Relaxed structures: Ru2CoAl4

A uniaxial stress strained Ru2CoAl4 along [11-20]. Positive strain is tensile. Indices refer to the conventional cell of the ordered crystal (R-3m). The atoms and the rest of the lattice relaxed, so that the only stress is the imposed one.

Ru2CoAl4 (R-3m), relaxed in SOGGA (VASP):
{"group": "R-3m", "cell": {"a": 4.134, "c": 19.833}, "sites": [["Al", "6c", 0, 0, 0.1265], ["Al", "6c", 0, 0, 0.3782], ["Co", "3a", 0, 0, 0], ["Ru", "6c", 0, 0, 0.2521]]}

Ru2CoAl4 (R-3m), -2% uniaxial strain along [11-20], relaxed in r2SCAN (our DFT code):
{"group": "C2/m", "cell": {"a": 7.235, "b": 4.061, "c": 7.106, "beta": 109.98}, "sites": [["Al", "4i", 0.1227, 0.5, 0.8701], ["Al", "4i", 0.123, 0, 0.3787], ["Co", "2a", 0, 0, 0], ["Ru", "4i", 0.2482, 0.5, 0.2464]]}

Ru2CoAl4 (R-3m), -2% uniaxial strain along [11-20], relaxed in PBEsol (our DFT code):
{"group": "C2/m", "cell": {"a": 7.227, "b": 4.057, "c": 7.088, "beta": 110.04}, "sites": [["Al", "4i", 0.1219, 0.5, 0.8678], ["Al", "4i", 0.1235, 0, 0.38], ["Co", "2a", 0, 0, 0], ["Ru", "4i", 0.2476, 0.5, 0.2448]]}

Ru2CoAl4 (R-3m), -2% uniaxial strain along [11-20], relaxed in SOGGA (VASP):
{"group": "C2/m", "cell": {"a": 7.216, "b": 4.051, "c": 7.075, "beta": 110.05}, "sites": [["Al", "4i", 0.1218, 0.5, 0.8673], ["Al", "4i", 0.1235, 0, 0.3803], ["Co", "2a", 0, 0, 0], ["Ru", "4i", 0.2473, 0.5, 0.2443]]}

Ru2CoAl4 (R-3m), -2% uniaxial strain along [11-20], relaxed in HSE06 (our DFT code):
{"group": "C2/m", "cell": {"a": 7.206, "b": 4.047, "c": 7.068, "beta": 109.77}, "sites": [["Al", "4i", 0.1217, 0, 0.3767], ["Al", "4i", 0.1236, 0.5, 0.8721], ["Co", "2a", 0, 0, 0], ["Ru", "4i", 0.2485, 0.5, 0.2482]]}

Ru2CoAl4 (R-3m), -1% uniaxial strain along [11-20], relaxed in r2SCAN (our DFT code):
{"group": "C2/m", "cell": {"a": 7.205, "b": 4.103, "c": 7.082, "beta": 109.86}, "sites": [["Al", "4i", 0.1228, 0.5, 0.8693], ["Al", "4i", 0.1244, 0, 0.3783], ["Co", "2a", 0, 0, 0], ["Ru", "4i", 0.2483, 0.5, 0.2462]]}

Ru2CoAl4 (R-3m), -1% uniaxial strain along [11-20], relaxed in PBEsol (our DFT code):
{"group": "C2/m", "cell": {"a": 7.198, "b": 4.099, "c": 7.063, "beta": 109.91}, "sites": [["Al", "4i", 0.122, 0.5, 0.8669], ["Al", "4i", 0.1249, 0, 0.3796], ["Co", "2a", 0, 0, 0], ["Ru", "4i", 0.2478, 0.5, 0.2446]]}

Ru2CoAl4 (R-3m), -1% uniaxial strain along [11-20], relaxed in SOGGA (VASP):
{"group": "C2/m", "cell": {"a": 7.186, "b": 4.092, "c": 7.05, "beta": 109.91}, "sites": [["Al", "4i", 0.1218, 0.5, 0.8663], ["Al", "4i", 0.1249, 0, 0.3799], ["Co", "2a", 0, 0, 0], ["Ru", "4i", 0.2475, 0.5, 0.244]]}

Ru2CoAl4 (R-3m), -1% uniaxial strain along [11-20], relaxed in HSE06 (our DFT code):
{"group": "C2/m", "cell": {"a": 7.178, "b": 4.088, "c": 7.05, "beta": 109.74}, "sites": [["Al", "4i", 0.1234, 0, 0.3764], ["Al", "4i", 0.1236, 0.5, 0.8713], ["Co", "2a", 0, 0, 0], ["Ru", "4i", 0.2487, 0.5, 0.2479]]}

Ru2CoAl4 (R-3m), +1% uniaxial strain along [11-20], relaxed in r2SCAN (our DFT code):
{"group": "C2/m", "cell": {"a": 7.152, "b": 4.186, "c": 7.046, "beta": 109.79}, "sites": [["Al", "4i", 0.1227, 0.5, 0.8676], ["Al", "4i", 0.1276, 0, 0.3777], ["Co", "2a", 0, 0, 0], ["Ru", "4i", 0.249, 0.5, 0.2457]]}

Ru2CoAl4 (R-3m), +1% uniaxial strain along [11-20], relaxed in PBEsol (our DFT code):
{"group": "C2/m", "cell": {"a": 7.146, "b": 4.181, "c": 7.022, "beta": 109.8}, "sites": [["Al", "4i", 0.122, 0.5, 0.8649], ["Al", "4i", 0.1279, 0, 0.379], ["Co", "2a", 0, 0, 0], ["Ru", "4i", 0.2483, 0.5, 0.2439]]}

Ru2CoAl4 (R-3m), +1% uniaxial strain along [11-20], relaxed in SOGGA (VASP):
{"group": "C2/m", "cell": {"a": 7.135, "b": 4.175, "c": 7.009, "beta": 109.8}, "sites": [["Al", "4i", 0.1217, 0.5, 0.8643], ["Al", "4i", 0.128, 0, 0.3794], ["Co", "2a", 0, 0, 0], ["Ru", "4i", 0.2481, 0.5, 0.2432]]}

Ru2CoAl4 (R-3m), +1% uniaxial strain along [11-20], relaxed in HSE06 (our DFT code):
{"group": "C2/m", "cell": {"a": 7.129, "b": 4.171, "c": 7.025, "beta": 109.91}, "sites": [["Al", "4i", 0.1233, 0.5, 0.8698], ["Al", "4i", 0.1274, 0, 0.3757], ["Co", "2a", 0, 0, 0], ["Ru", "4i", 0.2498, 0.5, 0.2476]]}

Ru2CoAl4 (R-3m), +2% uniaxial strain along [11-20], relaxed in r2SCAN (our DFT code):
{"group": "C2/m", "cell": {"a": 7.129, "b": 4.227, "c": 7.028, "beta": 109.73}, "sites": [["Al", "4i", 0.1228, 0.5, 0.8668], ["Al", "4i", 0.1288, 0, 0.3775], ["Co", "2a", 0, 0, 0], ["Ru", "4i", 0.249, 0.5, 0.2453]]}

Ru2CoAl4 (R-3m), +2% uniaxial strain along [11-20], relaxed in PBEsol (our DFT code):
{"group": "C2/m", "cell": {"a": 7.123, "b": 4.223, "c": 7.005, "beta": 109.76}, "sites": [["Al", "4i", 0.122, 0.5, 0.864], ["Al", "4i", 0.1291, 0, 0.3788], ["Co", "2a", 0, 0, 0], ["Ru", "4i", 0.2485, 0.5, 0.2435]]}

Ru2CoAl4 (R-3m), +2% uniaxial strain along [11-20], relaxed in SOGGA (VASP):
{"group": "C2/m", "cell": {"a": 7.113, "b": 4.216, "c": 6.992, "beta": 109.77}, "sites": [["Al", "4i", 0.1217, 0.5, 0.8632], ["Al", "4i", 0.1294, 0, 0.3792], ["Co", "2a", 0, 0, 0], ["Ru", "4i", 0.2484, 0.5, 0.2428]]}

Ru2CoAl4 (R-3m), +2% uniaxial strain along [11-20], relaxed in HSE06 (our DFT code):
{"group": "C2/m", "cell": {"a": 7.106, "b": 4.212, "c": 7.014, "beta": 110.01}, "sites": [["Al", "4i", 0.1232, 0.5, 0.8692], ["Al", "4i", 0.1293, 0, 0.3754], ["Co", "2a", 0, 0, 0], ["Ru", "4i", 0.2496, 0, 0.7525]]}

Ru2CoAl4 (R-3m), +2% uniaxial strain along [11-20], other dimensions held, relaxed in r2SCAN (our DFT code):
{"group": "C2/m", "cell": {"a": 7.178, "b": 4.227, "c": 7.062, "beta": 109.8}, "sites": [["Al", "4i", 0.1228, 0.5, 0.8673], ["Al", "4i", 0.128, 0, 0.3773], ["Co", "2a", 0, 0, 0], ["Ru", "4i", 0.2489, 0.5, 0.2453]]}

Ru2CoAl4 (R-3m), +2% uniaxial strain along [11-20], other dimensions held, relaxed in PBEsol (our DFT code):
{"group": "C2/m", "cell": {"a": 7.171, "b": 4.223, "c": 7.041, "beta": 109.84}, "sites": [["Al", "4i", 0.1221, 0.5, 0.8646], ["Al", "4i", 0.1284, 0, 0.3786], ["Co", "2a", 0, 0, 0], ["Ru", "4i", 0.2483, 0.5, 0.2435]]}

Ru2CoAl4 (R-3m), +2% uniaxial strain along [11-20], other dimensions held, relaxed in SOGGA (VASP):
{"group": "C2/m", "cell": {"a": 7.16, "b": 4.216, "c": 7.028, "beta": 109.85}, "sites": [["Al", "4i", 0.1218, 0.5, 0.8639], ["Al", "4i", 0.1286, 0, 0.379], ["Co", "2a", 0, 0, 0], ["Ru", "4i", 0.2482, 0.5, 0.2429]]}

Ru2CoAl4 (R-3m), +2% uniaxial strain along [11-20], other dimensions held, relaxed in HSE06 (our DFT code):
{"group": "C2/m", "cell": {"a": 7.153, "b": 4.212, "c": 7.038, "beta": 109.8}, "sites": [["Al", "4i", 0.1236, 0.5, 0.8698], ["Al", "4i", 0.1275, 0, 0.3752], ["Co", "2a", 0, 0, 0], ["Ru", "4i", 0.2496, 0.5, 0.2473]]}
